Relaxed structures: Sn2TiSe6

In Sn2TiSe6, a fraction x of the Se atoms was replaced by Te. Every composition used one cell of 9 atoms with 6 of these sites, and the atoms and the lattice relaxed.

Sn2TiSe6 (P-31m), relaxed in rev-vdW-DF2 (Quantum ESPRESSO):
{"group": "P-31m", "cell": {"a": 6.623, "c": 5.914}, "sites": [["Se", "6k", 0, 0.3145, 0.7387], ["Sn", "2c", "1/3", "2/3", 0], ["Ti", "1a", 0, 0, 0]]}

Sn2TiTe2Se4 (C2/m), relaxed in rev-vdW-DF2 (Quantum ESPRESSO) (doubtful):
{"group": "C2/m", "cell": {"a": 6.982, "b": 11.707, "c": 5.9, "beta": 91.66}, "sites": [["Se", "8j", 0.1605, 0.1538, 0.2526], ["Sn", "4g", 0, 0.3292, 0], ["Te", "4i", 0.1927, 0.5, 0.3007], ["Ti", "2a", 0, 0, 0]]}

Sn2TiTe6 (P-31m), relaxed in rev-vdW-DF2 (Quantum ESPRESSO) (doubtful):
{"group": "P-31m", "cell": {"a": 7.358, "c": 5.838}, "sites": [["Sn", "2c", "1/3", "2/3", 0], ["Te", "6k", 0, 0.3065, 0.7188], ["Ti", "1a", 0, 0, 0]]}
